Relaxed structures: ZrTiCu

In ZrTiCu, one Ti atom in 8 was replaced by V, Ag or Hf. All runs used one cell of 24 atoms, in which the atoms and the lattice relaxed.

ZrTiCu (P4/nmm), relaxed in HSE06:
{"group": "P4/nmm", "origin": 2, "cell": {"a": 3.085, "c": 10.912}, "sites": [["Cu", "2c", 0.25, 0.25, 0.7194], ["Ti", "2c", 0.25, 0.25, 0.4207], ["Zr", "2c", 0.25, 0.25, 0.1024]]}

ZrTiCu (P4/nmm), relaxed in HISS:
{"group": "P4/nmm", "origin": 2, "cell": {"a": 3.08, "c": 10.937}, "sites": [["Cu", "2c", 0.25, 0.25, 0.719], ["Ti", "2c", 0.25, 0.25, 0.4213], ["Zr", "2c", 0.25, 0.25, 0.1023]]}

V substituting for Ti in ZrTiCu (P4/nmm), 1 in 8, relaxed in r2SCAN:
{"group": "I4mm", "cell": {"a": 6.137, "c": 21.663}, "sites": [["Cu", "2a", 0, 0, 0.3567], ["Cu", "2a", 0, 0, 0.8584], ["Cu", "4b", 0, 0.5, 0.3573], ["Cu", "8c", 0.2307, 0.2307, 0.1436], ["Ti", "2a", 0, 0, 0.705], ["Ti", "4b", 0, 0.5, 0.2083], ["Ti", "8c", 0.249, 0.249, 0.7891], ["V", "2a", 0, 0, 0.2158], ["Zr", "2a", 0, 0, 0.0524], ["Zr", "2a", 0, 0, 0.5551], ["Zr", "4b", 0, 0.5, 0.054], ["Zr", "8c", 0.2483, 0.2483, 0.4467]]}

V substituting for Ti in ZrTiCu (P4/nmm), 1 in 8, relaxed in PBEsol:
{"group": "I4mm", "cell": {"a": 6.064, "c": 21.555}, "sites": [["Cu", "2a", 0, 0, 0.3567], ["Cu", "2a", 0, 0, 0.8589], ["Cu", "4b", 0, 0.5, 0.3575], ["Cu", "8c", 0.2307, 0.2307, 0.1432], ["Ti", "2a", 0, 0, 0.7049], ["Ti", "4b", 0, 0.5, 0.2085], ["Ti", "8c", 0.2486, 0.2486, 0.789], ["V", "2a", 0, 0, 0.2163], ["Zr", "2a", 0, 0, 0.0519], ["Zr", "2a", 0, 0, 0.5555], ["Zr", "4b", 0, 0.5, 0.054], ["Zr", "8c", 0.2482, 0.2482, 0.4467]]}

V substituting for Ti in ZrTiCu (P4/nmm), 1 in 8, relaxed in HSE06:
{"group": "I4mm", "cell": {"a": 6.152, "c": 21.734}, "sites": [["Cu", "2a", 0, 0, 0.3581], ["Cu", "2a", 0, 0, 0.8594], ["Cu", "4b", 0, 0.5, 0.3587], ["Cu", "8c", 0.2348, 0.2348, 0.1421], ["Ti", "2a", 0, 0, 0.7068], ["Ti", "4b", 0, 0.5, 0.2088], ["Ti", "8c", 0.2497, 0.2497, 0.7885], ["V", "2a", 0, 0, 0.2157], ["Zr", "2a", 0, 0, 0.051], ["Zr", "2a", 0, 0, 0.5535], ["Zr", "4b", 0, 0.5, 0.0521], ["Zr", "8c", 0.2487, 0.2487, 0.4484]]}

V substituting for Ti in ZrTiCu (P4/nmm), 1 in 8, relaxed in HISS:
{"group": "I4mm", "cell": {"a": 6.145, "c": 21.759}, "sites": [["Cu", "2a", 0, 0, 0.3579], ["Cu", "2a", 0, 0, 0.859], ["Cu", "4b", 0, 0.5, 0.3585], ["Cu", "8c", 0.2359, 0.2359, 0.1423], ["Ti", "2a", 0, 0, 0.7074], ["Ti", "4b", 0, 0.5, 0.209], ["Ti", "8c", 0.2499, 0.2499, 0.7883], ["V", "2a", 0, 0, 0.216], ["Zr", "2a", 0, 0, 0.0508], ["Zr", "2a", 0, 0, 0.5534], ["Zr", "4b", 0, 0.5, 0.052], ["Zr", "8c", 0.2489, 0.2489, 0.4484]]}

Ag substituting for Ti in ZrTiCu (P4/nmm), 1 in 8, relaxed in r2SCAN:
{"group": "I4mm", "cell": {"a": 6.212, "c": 21.385}, "sites": [["Ag", "2a", 0, 0, 0.2094], ["Cu", "2a", 0, 0, 0.3615], ["Cu", "2a", 0, 0, 0.8566], ["Cu", "4b", 0, 0.5, 0.3573], ["Cu", "8c", 0.2443, 0.2443, 0.6411], ["Ti", "2a", 0, 0, 0.7111], ["Ti", "4b", 0, 0.5, 0.208], ["Ti", "8c", 0.2475, 0.2475, 0.7908], ["Zr", "2a", 0, 0, 0.0574], ["Zr", "2a", 0, 0, 0.5527], ["Zr", "4b", 0, 0.5, 0.0514], ["Zr", "8c", 0.2485, 0.2485, 0.9476]]}

Ag substituting for Ti in ZrTiCu (P4/nmm), 1 in 8, relaxed in PBEsol:
{"group": "I4mm", "cell": {"a": 6.126, "c": 21.346}, "sites": [["Ag", "2a", 0, 0, 0.2072], ["Cu", "2a", 0, 0, 0.3622], ["Cu", "2a", 0, 0, 0.8568], ["Cu", "4b", 0, 0.5, 0.3582], ["Cu", "8c", 0.2407, 0.2407, 0.6406], ["Ti", "2a", 0, 0, 0.7126], ["Ti", "4b", 0, 0.5, 0.2081], ["Ti", "8c", 0.2497, 0.2497, 0.7908], ["Zr", "2a", 0, 0, 0.0579], ["Zr", "2a", 0, 0, 0.5524], ["Zr", "4b", 0, 0.5, 0.0512], ["Zr", "8c", 0.248, 0.248, 0.9476]]}

Ag substituting for Ti in ZrTiCu (P4/nmm), 1 in 8, relaxed in HSE06:
{"group": "I4mm", "cell": {"a": 6.217, "c": 21.577}, "sites": [["Ag", "2a", 0, 0, 0.21], ["Cu", "2a", 0, 0, 0.3636], ["Cu", "2a", 0, 0, 0.8583], ["Cu", "4b", 0, 0.5, 0.3588], ["Cu", "8c", 0.2462, 0.2462, 0.6398], ["Ti", "2a", 0, 0, 0.7108], ["Ti", "4b", 0, 0.5, 0.2098], ["Ti", "8c", 0.2461, 0.2461, 0.7902], ["Zr", "2a", 0, 0, 0.0531], ["Zr", "2a", 0, 0, 0.5508], ["Zr", "4b", 0, 0.5, 0.05], ["Zr", "8c", 0.2487, 0.2487, 0.949]]}

Ag substituting for Ti in ZrTiCu (P4/nmm), 1 in 8, relaxed in HISS:
{"group": "I4mm", "cell": {"a": 6.229, "c": 21.512}, "sites": [["Ag", "2a", 0, 0, 0.2101], ["Cu", "2a", 0, 0, 0.3652], ["Cu", "2a", 0, 0, 0.8579], ["Cu", "4b", 0, 0.5, 0.3582], ["Cu", "8c", 0.2456, 0.2456, 0.6398], ["Ti", "2a", 0, 0, 0.7103], ["Ti", "4b", 0, 0.5, 0.2103], ["Ti", "8c", 0.2454, 0.2454, 0.7899], ["Zr", "2a", 0, 0, 0.0536], ["Zr", "2a", 0, 0, 0.5505], ["Zr", "4b", 0, 0.5, 0.0504], ["Zr", "8c", 0.2482, 0.2482, 0.9489]]}

Hf substituting for Ti in ZrTiCu (P4/nmm), 1 in 8, relaxed in r2SCAN:
{"group": "I4mm", "cell": {"a": 6.187, "c": 21.787}, "sites": [["Cu", "2a", 0, 0, 0.3602], ["Cu", "2a", 0, 0, 0.8583], ["Cu", "4b", 0, 0.5, 0.3591], ["Cu", "8c", 0.2318, 0.2318, 0.64], ["Hf", "2a", 0, 0, 0.2041], ["Ti", "2a", 0, 0, 0.7135], ["Ti", "4b", 0, 0.5, 0.2103], ["Ti", "8c", 0.2497, 0.2497, 0.292], ["Zr", "2a", 0, 0, 0.0519], ["Zr", "2a", 0, 0, 0.5499], ["Zr", "4b", 0, 0.5, 0.0531], ["Zr", "8c", 0.2484, 0.2484, 0.9474]]}

Hf substituting for Ti in ZrTiCu (P4/nmm), 1 in 8, relaxed in PBEsol:
{"group": "I4mm", "cell": {"a": 6.11, "c": 21.707}, "sites": [["Cu", "2a", 0, 0, 0.3606], ["Cu", "2a", 0, 0, 0.8584], ["Cu", "4b", 0, 0.5, 0.3594], ["Cu", "8c", 0.2313, 0.2313, 0.6396], ["Hf", "2a", 0, 0, 0.2039], ["Ti", "2a", 0, 0, 0.7139], ["Ti", "4b", 0, 0.5, 0.2103], ["Ti", "8c", 0.2494, 0.2494, 0.2919], ["Zr", "2a", 0, 0, 0.0524], ["Zr", "2a", 0, 0, 0.5496], ["Zr", "4b", 0, 0.5, 0.0532], ["Zr", "8c", 0.2482, 0.2482, 0.9472]]}

Hf substituting for Ti in ZrTiCu (P4/nmm), 1 in 8, relaxed in HSE06:
{"group": "I4mm", "cell": {"a": 6.199, "c": 21.933}, "sites": [["Cu", "2a", 0, 0, 0.3612], ["Cu", "2a", 0, 0, 0.8604], ["Cu", "4b", 0, 0.5, 0.3606], ["Cu", "8c", 0.2355, 0.2355, 0.6384], ["Hf", "2a", 0, 0, 0.2056], ["Ti", "2a", 0, 0, 0.7132], ["Ti", "4b", 0, 0.5, 0.2115], ["Ti", "8c", 0.249, 0.249, 0.7913], ["Zr", "2a", 0, 0, 0.0503], ["Zr", "2a", 0, 0, 0.5486], ["Zr", "4b", 0, 0.5, 0.0511], ["Zr", "8c", 0.2491, 0.2491, 0.9489]]}

Hf substituting for Ti in ZrTiCu (P4/nmm), 1 in 8, relaxed in HISS:
{"group": "I4mm", "cell": {"a": 6.191, "c": 21.991}, "sites": [["Cu", "2a", 0, 0, 0.3609], ["Cu", "2a", 0, 0, 0.8603], ["Cu", "4b", 0, 0.5, 0.3603], ["Cu", "8c", 0.2356, 0.2356, 0.6386], ["Hf", "2a", 0, 0, 0.2057], ["Ti", "2a", 0, 0, 0.7135], ["Ti", "4b", 0, 0.5, 0.2119], ["Ti", "8c", 0.2489, 0.2489, 0.791], ["Zr", "2a", 0, 0, 0.0502], ["Zr", "2a", 0, 0, 0.5485], ["Zr", "4b", 0, 0.5, 0.0511], ["Zr", "8c", 0.2491, 0.2491, 0.949]]}
